Relaxed structures: Ti4Nb3Al9

One point defect at a time was put into Ti4Nb3Al9: Al vacancy (next to 8 Al and 4 Ti); Al-on-Ti antisite (site 3 of 3); Ti-on-Nb antisite (site 1 of 2). The perfect cell has 32 atoms. Its lattice was held, and the atoms relaxed.

Ti4Nb3Al9 (P4/mmm), relaxed in PBEsol (VASP):
{"group": "P4/mmm", "cell": {"a": 5.599, "c": 8.138}, "sites": [["Al", "1d", 0.5, 0.5, 0.5], ["Al", "8r", 0.2498, 0.2498, 0.25], ["Nb", "1b", 0, 0, 0.5], ["Nb", "2f", 0, 0.5, 0], ["Ti", "1a", 0, 0, 0], ["Ti", "1c", 0.5, 0.5, 0], ["Ti", "2e", 0, 0.5, 0.5]]}

A neutral Al vacancy (next to 8 Al and 4 Ti) in Ti4Nb3Al9 (P4/mmm), 32-atom cell, relaxed in PBEsol (VASP):
{"group": "I4/mmm", "cell": {"a": 7.918, "c": 16.275}, "sites": [["Al", "2a", 0, 0, 0], ["Al", "16n", 0, 0.249, 0.3775], ["Al", "16n", 0, 0.2504, 0.1254], ["Nb", "4c", 0, 0.5, 0], ["Nb", "8f", 0.25, 0.25, 0.25], ["Ti", "4d", 0, 0.5, 0.25], ["Ti", "4e", 0, 0, 0.2531], ["Ti", "8h", 0.2446, 0.2446, 0]]}

A neutral Al-on-Ti antisite (site 3 of 3) in Ti4Nb3Al9 (P4/mmm), 32-atom cell, relaxed in PBEsol (VASP):
{"group": "Fmmm", "cell": {"a": 11.197, "b": 11.197, "c": 16.275}, "sites": [["Al", "4a", 0, 0, 0], ["Al", "8h", 0, 0.2499, 0], ["Al", "32p", 0.1241, 0.1251, 0.1268], ["Al", "32p", 0.1273, 0.1246, 0.3765], ["Nb", "8f", 0.25, 0.25, 0.25], ["Nb", "8g", 0.2402, 0, 0], ["Nb", "8i", 0, 0, 0.2552], ["Ti", "4b", 0, 0, 0.5], ["Ti", "8c", 0, 0.25, 0.25], ["Ti", "8d", 0.25, 0, 0.25], ["Ti", "8e", 0.25, 0.25, 0]]}

A neutral Ti-on-Nb antisite (site 1 of 2) in Ti4Nb3Al9 (P4/mmm), 32-atom cell, relaxed in PBEsol (VASP):
{"group": "I4/mmm", "cell": {"a": 7.918, "c": 16.275}, "sites": [["Al", "4c", 0, 0.5, 0], ["Al", "16n", 0, 0.2484, 0.125], ["Al", "16n", 0, 0.2501, 0.3751], ["Nb", "2b", 0, 0, 0.5], ["Nb", "8f", 0.25, 0.25, 0.25], ["Ti", "2a", 0, 0, 0], ["Ti", "4d", 0, 0.5, 0.25], ["Ti", "4e", 0, 0, 0.251], ["Ti", "8h", 0.2491, 0.2491, 0]]}
